Relaxed structures: Pb4SeTe3

One point defect at a time was put into Pb4SeTe3: Se-on-Te antisite (site 1 of 3); Se-on-Te antisite (site 2 of 3). The perfect cell has 32 atoms. Its lattice was held, and the atoms relaxed.

Pb4SeTe3 (Pm), relaxed in HSE06:
{"group": "Pm", "cell": {"a": 7.729, "b": 4.461, "c": 8.031, "beta": 90.0}, "sites": [["Pb", "1a", 0.2346, 0, 0.4821], ["Pb", "1a", 0.249, 0, 0.992], ["Pb", "1b", 0.7519, 0.5, 0.9867], ["Pb", "1b", 0.7643, 0.5, 0.4713], ["Se", "1a", 0.919, 0, 0.2796], ["Te", "1a", 0.5829, 0, 0.7727], ["Te", "1b", 0.0832, 0.5, 0.7576], ["Te", "1b", 0.415, 0.5, 0.2578]]}

Pb4SeTe3 (Pm), relaxed in PBEsol:
{"group": "Pm", "cell": {"a": 7.639, "b": 4.414, "c": 7.769, "beta": 90.03}, "sites": [["Pb", "1a", 0.7565, 0, 0.0027], ["Pb", "1a", 0.7627, 0, 0.4909], ["Pb", "1b", 0.237, 0.5, 0.4824], ["Pb", "1b", 0.2461, 0.5, 0.9991], ["Se", "1a", 0.0818, 0, 0.2621], ["Te", "1a", 0.4169, 0, 0.7592], ["Te", "1b", 0.583, 0.5, 0.2519], ["Te", "1b", 0.9162, 0.5, 0.7517]]}

A neutral Se-on-Te antisite (site 1 of 3) in Pb4SeTe3 (Pm), 32-atom cell, relaxed in HSE06:
32
Lattice="-7.729 0 -8.0312 7.7287 0 -8.031 7.7288 -8.9226 0.0001" pbc="T T T"
Te 4.516 -6.69 -13.99
Se 0.629 0 -13.834
Pb 1.824 -2.22 -12.281
Pb 5.921 -4.468 -12.168
Pb -1.805 0 -12.207
Te 7.094 -6.701 -9.977
Te -0.635 -2.222 -9.977
Te 7.074 -2.23 -9.979
Te 3.234 -4.443 -9.851
Te -4.517 0 -9.864
Se 3.217 0 -9.744
Pb 9.713 -6.797 -8.202
Pb 1.984 -2.126 -8.202
Pb 5.671 0 -8.157
Pb 1.91 -6.688 -8.138
Pb -1.915 -4.459 -8.087
Pb 5.814 -4.463 -8.087
Pb -1.944 0 -8.102
Te 4.527 -6.685 -5.966
Te -3.202 -2.238 -5.966
Te 4.516 -2.232 -5.959
Se 0.643 -4.501 -5.761
Se 8.372 -4.422 -5.761
Se 0.595 0 -5.754
Pb 1.824 -6.703 -4.25
Pb 9.548 -6.679 -4.246
Pb 1.82 -2.243 -4.246
Pb -1.83 0 -4.16
Pb 5.921 -4.455 -4.137
Te 7.074 -6.692 -1.948
Te 3.234 -4.479 -1.82
Pb 1.911 -2.235 -0.107

A neutral Se-on-Te antisite (site 1 of 3) in Pb4SeTe3 (Pm), 32-atom cell, relaxed in PBEsol:
32
Lattice="-7.6376 0 -7.7677 7.6412 0 -7.7713 7.6394 -8.8272 -0.0018" pbc="T T T"
Te 4.457 -6.619 -13.567
Se 0.614 0 -13.521
Pb 1.81 -2.178 -11.81
Pb 5.848 -4.419 -11.713
Pb -1.802 0 -11.741
Te 7.009 -6.625 -9.685
Te -0.63 -2.202 -9.683
Te 6.999 -2.204 -9.692
Te 3.202 -4.393 -9.619
Te -4.453 0 -9.646
Se 3.18 0 -9.543
Pb 9.602 -6.727 -7.879
Pb 1.962 -2.1 -7.877
Pb 1.886 -6.624 -7.791
Pb 9.525 -2.203 -7.793
Pb -1.89 0 -7.752
Pb 5.644 0 -7.822
Pb -1.847 -4.422 -7.742
Pb 5.792 -4.406 -7.744
Te 4.46 -6.61 -5.806
Te -3.18 -2.217 -5.805
Te 4.455 -2.208 -5.797
Se 0.653 -4.464 -5.69
Se 8.292 -4.363 -5.691
Se 0.561 0 -5.665
Pb 9.435 -6.612 -4.055
Pb 1.795 -2.215 -4.054
Pb 1.808 -6.649 -4.041
Pb 5.846 -4.408 -3.943
Pb -1.861 0 -3.938
Te 6.997 -6.623 -1.923
Te 3.2 -4.434 -1.85

A neutral Se-on-Te antisite (site 1 of 3) in Pb4SeTe3 (Pm), 32-atom cell, relaxed in r2SCAN:
32
Lattice="-7.7438 0 -8.0414 7.7427 0 -8.0404 7.7433 -8.9417 0.0005" pbc="T T T"
Te 4.524 -6.705 -14.001
Se 0.629 0 -13.86
Pb 1.829 -2.22 -12.297
Pb 5.936 -4.477 -12.185
Pb -1.806 0 -12.224
Te 7.108 -6.716 -9.984
Te -0.635 -2.225 -9.984
Te 7.085 -2.234 -9.986
Te 3.238 -4.449 -9.864
Te -4.526 0 -9.878
Se 3.221 0 -9.769
Pb 9.727 -6.815 -8.21
Pb 1.984 -2.127 -8.211
Pb 5.677 0 -8.169
Pb 1.909 -6.702 -8.147
Pb -1.917 -4.469 -8.097
Pb 5.826 -4.473 -8.097
Pb -1.947 0 -8.111
Te 4.536 -6.699 -5.965
Te -3.207 -2.243 -5.965
Te 4.525 -2.236 -5.96
Se 0.648 -4.51 -5.774
Se 8.391 -4.432 -5.774
Se 0.594 0 -5.764
Pb 1.83 -6.722 -4.256
Pb 9.565 -6.695 -4.255
Pb 1.822 -2.247 -4.255
Pb -1.837 0 -4.163
Pb 5.937 -4.464 -4.144
Te 7.085 -6.708 -1.945
Te 3.239 -4.492 -1.823
Pb 1.91 -2.24 -0.106

A neutral Se-on-Te antisite (site 2 of 3) in Pb4SeTe3 (Pm), 32-atom cell, relaxed in HSE06:
32
Lattice="-7.729 0 -8.0312 7.7287 0 -8.031 7.7288 -8.9226 0.0001" pbc="T T T"
Te 4.512 -6.692 -13.968
Se 0.654 -0.007 -13.823
Pb 1.802 -2.242 -12.277
Pb 5.931 -4.46 -12.202
Pb -1.797 -0.001 -12.202
Te 7.111 -6.692 -9.997
Te 10.952 -8.922 -9.866
Te 3.22 -4.462 -9.861
Te 7.054 -2.255 -9.933
Te -0.675 -2.206 -9.933
Te -4.509 0 -9.861
Pb 5.804 -8.89 -8.107
Pb 1.965 -6.692 -8.118
Pb 9.649 -6.692 -8.146
Pb -1.927 -4.456 -8.106
Pb 5.804 -4.494 -8.107
Pb 1.907 -2.234 -8.136
Pb 5.802 -0.005 -8.106
Se 4.546 -6.692 -5.866
Te 4.508 -2.26 -5.926
Te -3.22 -2.202 -5.926
Se 8.334 -8.906 -5.797
Se 0.654 -4.454 -5.792
Se 8.334 -4.478 -5.797
Pb 1.955 -6.692 -4.306
Pb 9.548 -6.692 -4.252
Pb 5.837 -8.821 -4.234
Pb 5.837 -4.563 -4.234
Pb 1.803 -2.219 -4.246
Te 7.131 -6.692 -1.863
Te 3.223 -4.462 -1.835
Pb 1.907 -2.228 -0.105

A neutral Se-on-Te antisite (site 2 of 3) in Pb4SeTe3 (Pm), 32-atom cell, relaxed in PBEsol:
32
Lattice="-7.6376 0 -7.7677 7.6412 0 -7.7713 7.6394 -8.8272 -0.0018" pbc="T T T"
Te 4.443 -6.62 -13.573
Se 0.641 -0.006 -13.502
Pb 1.786 -2.204 -11.794
Pb 5.832 -4.406 -11.732
Pb -1.808 -0.007 -11.731
Te 7.055 -6.62 -9.763
Te -0.682 -2.204 -9.688
Te 6.957 -2.21 -9.69
Te 3.19 -8.826 -9.642
Te 3.19 -4.415 -9.642
Te 3.183 -0.001 -9.641
Pb 9.526 -6.62 -7.789
Pb 1.855 -2.22 -7.779
Pb 9.494 -2.194 -7.781
Pb 5.769 -0.006 -7.751
Pb 5.757 -8.756 -7.728
Pb 1.983 -6.62 -7.742
Pb 5.757 -4.485 -7.728
Pb -1.871 -4.407 -7.749
Se 4.503 -6.62 -5.802
Te 4.447 -2.251 -5.803
Te -3.192 -2.163 -5.801
Se 8.251 -8.823 -5.732
Se 0.639 -4.408 -5.732
Se 8.251 -4.418 -5.732
Pb 1.934 -6.62 -4.078
Pb 5.783 -8.739 -3.995
Pb 9.452 -6.62 -4.019
Pb 5.783 -4.502 -3.995
Pb 1.784 -2.21 -4.024
Te 7.056 -6.62 -1.851
Te 3.181 -4.413 -1.871

A neutral Se-on-Te antisite (site 2 of 3) in Pb4SeTe3 (Pm), 32-atom cell, relaxed in r2SCAN:
32
Lattice="-7.7438 0 -8.0414 7.7427 0 -8.0404 7.7433 -8.9417 0.0005" pbc="T T T"
Te 4.518 -6.706 -13.979
Se 0.656 -0.005 -13.844
Pb 1.803 -2.248 -12.295
Pb 5.945 -4.468 -12.217
Pb -1.798 -0.003 -12.218
Te 7.123 -6.706 -10.01
Te 10.971 -8.941 -9.881
Te 3.226 -4.471 -9.876
Te 7.067 -2.257 -9.944
Te -0.677 -2.213 -9.944
Te -4.517 0 -9.877
Pb 9.664 -6.706 -8.154
Pb 5.817 -8.908 -8.115
Pb 1.97 -6.706 -8.126
Pb -1.933 -4.465 -8.114
Pb 5.817 -4.505 -8.115
Pb 1.908 -2.239 -8.144
Pb 5.81 -0.006 -8.113
Se 4.555 -6.706 -5.874
Te 4.517 -2.268 -5.929
Te -3.227 -2.202 -5.929
Se 8.349 -8.925 -5.807
Se 0.657 -4.466 -5.803
Se 8.349 -4.487 -5.807
Pb 1.961 -6.706 -4.315
Pb 9.564 -6.706 -4.256
Pb 1.804 -2.223 -4.254
Pb 5.848 -8.835 -4.238
Pb 5.848 -4.578 -4.238
Te 7.144 -6.706 -1.859
Te 3.228 -4.472 -1.84
Pb 1.908 -2.231 -0.103
